Relaxed structures: K2BiSbF12

A uniaxial stress strained K2BiSbF12 along [100]. Positive strain is tensile. Indices refer to the conventional cell of the ordered crystal (Cmmm). On the tetragonal axes of the simpler crystal in which Sb and Bi aren't told apart, [100] is of the type <110>. The atoms and the rest of the lattice relaxed, so that the only stress is the imposed one.

K2BiSbF12 (Cmmm), relaxed in PBEsol (ABINIT) (doubtful):
{"group": "Cmmm", "cell": {"a": 7.487, "b": 7.629, "c": 9.877}, "sites": [["Bi", "2d", 0, 0, 0.5], ["F", "4h", 0.2298, 0.5, 0.5], ["F", "4i", 0, 0.2502, 0], ["F", "8n", 0, 0.1885, 0.3573], ["F", "8o", 0.181, 0, 0.1351], ["K", "4l", 0, 0.5, 0.2471], ["Sb", "2a", 0, 0, 0]]}

K2BiSbF12 (Cmmm), -1.5% uniaxial strain along [100], relaxed in PBEsol (ABINIT) (doubtful):
{"group": "Cmmm", "cell": {"a": 7.362, "b": 7.694, "c": 9.95}, "sites": [["Bi", "2d", 0, 0, 0.5], ["F", "4h", 0.2251, 0.5, 0.5], ["F", "4i", 0, 0.2476, 0], ["F", "8n", 0, 0.1864, 0.3581], ["F", "8o", 0.1835, 0, 0.1346], ["K", "4l", 0, 0.5, 0.2522], ["Sb", "2a", 0, 0, 0]]}

K2BiSbF12 (Cmmm), +1.5% uniaxial strain along [100], relaxed in PBEsol (ABINIT) (doubtful):
{"group": "Cmmm", "cell": {"a": 7.585, "b": 7.587, "c": 9.841}, "sites": [["Bi", "2d", 0, 0, 0.5], ["F", "4g", 0.2481, 0.5, 0], ["F", "4j", 0, 0.2664, 0.5], ["F", "8n", 0, 0.1793, 0.1352], ["F", "8o", 0.1898, 0, 0.3568], ["K", "4l", 0, 0.5, 0.2435], ["Sb", "2a", 0, 0, 0]]}

K2BiSbF12 (Cmmm), +3% uniaxial strain along [100], relaxed in PBEsol (ABINIT):
{"group": "Cmmm", "cell": {"a": 7.514, "b": 7.699, "c": 9.835}, "sites": [["Bi", "2d", 0, 0, 0.5], ["F", "4g", 0.2453, 0.5, 0], ["F", "4j", 0, 0.2621, 0.5], ["F", "8n", 0, 0.177, 0.135], ["F", "8o", 0.1918, 0, 0.3567], ["K", "4l", 0, 0.5, 0.2388], ["Sb", "2a", 0, 0, 0]]}

K2BiSbF12 (Cmmm), +3% uniaxial strain along [100], other dimensions held, relaxed in PBEsol (ABINIT) (doubtful):
{"group": "Cmmm", "cell": {"a": 7.649, "b": 7.699, "c": 9.884}, "sites": [["Bi", "2d", 0, 0, 0.5], ["F", "4g", 0.2499, 0, 0], ["F", "4j", 0, 0.2625, 0.5], ["F", "8n", 0, 0.1773, 0.1343], ["F", "8o", 0.1888, 0, 0.3575], ["K", "4l", 0, 0.5, 0.2432], ["Sb", "2a", 0, 0, 0]]}
